Trigonal RuTi2NbN4 from first principles

RuTi2NbN4 was built from CrV2NbN4 (R3m; itself made from NbN by substitution) by replacing V by Ti, then replacing Cr by Ru.

Method
Structure relaxed by r2SCAN in the program VASP. Relaxed separately: PBEsol (VASP) and the machine-learned potential SevenNet-0.

Computing times, on virtual CPUs of a shared Intel Xeon server
Method | k-points | One run
r2SCAN (VASP) | 13×13×13 | 2.8 min on 12 CPUs
PBEsol (VASP) | 13×13×13 | 3.6 min on 2 CPUs
TASK (VASP) | 13×13×13 | 24 min on 8 CPUs
TPSS (VASP) | 13×13×13 | 3.4 min on 8 CPUs
SevenNet-0 | n/a | under 1 s on 1 CPU
One run is the wall time to compute the 8-atom cell from scratch, at fixed geometry with those k-points, plus any analysis of its bands, orbitals and charges, which differs between methods.

The density of states is a broadened average over interpolated bands, and can be 20% or more from the value at the Fermi level itself.

Structure
The crystal is trigonal (R3m). Its primitive cell in extended XYZ format, in Å:
8
Lattice="1.5475 2.6803 0 -1.5475 2.6803 0 0 -1.7869 9.6507" pbc="T T T"
N 0 3.574 9.623
N 0 0 7.241
N 0 1.787 4.732
N 0 3.574 2.323
Ti 0 0 3.664
Ti 0 1.787 1.142
Ru 0 1.787 8.712
Nb 0 3.574 5.99

Properties
Property | r2SCAN | PBEsol | SevenNet-0
Formation energy (eV/atom) | −1.159 | −1.154 | −0.972
Volume per atom (Å³) | 10.01 | 9.77 | 10.43
Density of states at E_F (states/eV per atom) | 0.32 | 0.32 | n/a

It has no band gap in r2SCAN, and the states at the Fermi level are mainly Ti d and Nb d.

Stability
At 0 K, SevenNet-0 finds it unstable, with imaginary vibration at the zone centre (down to 47i cm⁻¹).